Computed properties of Ba2SrCa (Cmm2)

The starting structure is a calculated one from the Alexandria database (agm003171769).

Method
The geometry is from PBEsol (our DFT code, 420 eV cutoff) under symmetry constraints. Values from r2SCAN+SOC (our DFT code) follow a separate relaxation.

Computing times, on virtual CPUs of a shared AMD EPYC server
Method | k-points | One run
PBEsol (our DFT code) | 10×10×3 | 42 s on 1 CPU
r2SCAN+SOC (our DFT code) | 10×10×3 | 2.9 min on 1 CPU
HSE06 (VASP) | 10×10×4 | not given
One run is the wall time to compute the 4-atom cell from scratch, at fixed geometry with those k-points, plus any analysis of its bands, orbitals and charges, which differs between methods. HSE06 (VASP) takes its exact exchange from every second k-point along each axis.

The plasma energy is the unscreened one, from the bands' slopes on the Fermi surface, which was sampled on a fine grid of its own, and not on the k-mesh. It is not the plasmon's energy, which is shifted by transitions between bands. Among metals that have been measured, Drude fits to optical data mostly come within 10% of such values for simple and noble metals. They are up to about 40% lower for transition metals and their compounds, and lower still for strongly correlated ones. The mean over directions is a root mean square. The product ρλ of resistivity and mean free path follows from the Fermi surface alone, which was sampled on a fine grid of its own, and not on the k-mesh. It assumes one mean free path λ for all electrons, and gives neither ρ nor λ by itself. The smaller it is, the less resistivity a thin film's or wire's surfaces add. As a guide to real films it is rough: among metals that have been measured, fits to resistivity against thickness match it for some, and are larger for most, at times tenfold. The mean over directions is a harmonic one.

Structure
data_Ba2SrCa
_symmetry_space_group_name_H-M 'Cmm2'
_symmetry_Int_Tables_number 35
_cell_length_a 4.963
_cell_length_b 6.468
_cell_length_c 12.861
_cell_angle_alpha 90
_cell_angle_beta 90
_cell_angle_gamma 90
loop_
_atom_site_label
_atom_site_fract_x
_atom_site_fract_y
_atom_site_fract_z
Ca1 0 0.5 0.2382
Sr1 0 0 0.4725
Ba1 0 0 0.9971
Ba2 0 0.5 0.7308

Properties
Formation energy (eV/atom): PBEsol gives 0.021, r2SCAN+SOC gives 0.028
Volume per atom (Å³): PBEsol gives 51.60, r2SCAN+SOC gives 56.77
Drude plasma energy (mean over directions), in eV: PBEsol gives 2.18
Resistivity times mean free path, ρλ (mean over directions), in 10⁻¹⁶ Ω m²: PBEsol gives 34.1

It has no band gap in PBEsol. It has none in HSE06 either. The hybrid HSE06 in our DFT code has no result, as it relaxes the parent to another structure.

Stability
At 0 K, PBEsol finds no imaginary vibration in a supercell of 72 atoms. In PBEsol it is unstable against its elements.